Relaxed structures: WMo3Te8

Biaxial strain was applied to WMo3Te8 in the (010) plane. Positive strain is tensile. Indices refer to the conventional cell of the ordered crystal (Imm2). On the hexagonal axes of the simpler crystal in which Mo and W aren't told apart, (010) is of the type {0001}. The atoms and the rest of the lattice relaxed, so that the only stress is the imposed one.

WMo3Te8 (Imm2), -0.5% biaxial strain in the (010) plane, relaxed in rev-vdW-DF2 (VASP):
{"group": "Imm2", "cell": {"a": 3.517, "b": 28.205, "c": 6.093}, "sites": [["Mo", "2b", 0, 0.5, 0.3326], ["Mo", "4d", 0, 0.25, 0.6667], ["Te", "4d", 0, 0.0648, 0.6672], ["Te", "4d", 0, 0.1854, 0.3334], ["Te", "4d", 0, 0.3146, 0.3333], ["Te", "4d", 0, 0.4353, 0.666], ["W", "2a", 0, 0, 0.3341]]}

WMo3Te8 (Imm2), -1.5% biaxial strain in the (010) plane, relaxed in rev-vdW-DF2 (VASP):
{"group": "Imm2", "cell": {"a": 3.482, "b": 28.355, "c": 6.032}, "sites": [["Mo", "2b", 0, 0.5, 0.6673], ["Mo", "4d", 0, 0.25, 0.3334], ["Te", "4d", 0, 0.0649, 0.3326], ["Te", "4d", 0, 0.1853, 0.6666], ["Te", "4d", 0, 0.3147, 0.6667], ["Te", "4d", 0, 0.4352, 0.334], ["W", "2a", 0, 0, 0.6659]]}

WMo3Te8 (Imm2), -1.5% biaxial strain in the (010) plane, other dimensions held, relaxed in rev-vdW-DF2 (VASP):
{"group": "Imm2", "cell": {"a": 3.482, "b": 28.129, "c": 6.032}, "sites": [["Mo", "2b", 0, 0.5, 0.6674], ["Mo", "4d", 0, 0.25, 0.3334], ["Te", "4d", 0, 0.0654, 0.3326], ["Te", "4d", 0, 0.1848, 0.6666], ["Te", "4d", 0, 0.3152, 0.6667], ["Te", "4d", 0, 0.4347, 0.3341], ["W", "2a", 0, 0, 0.6659]]}
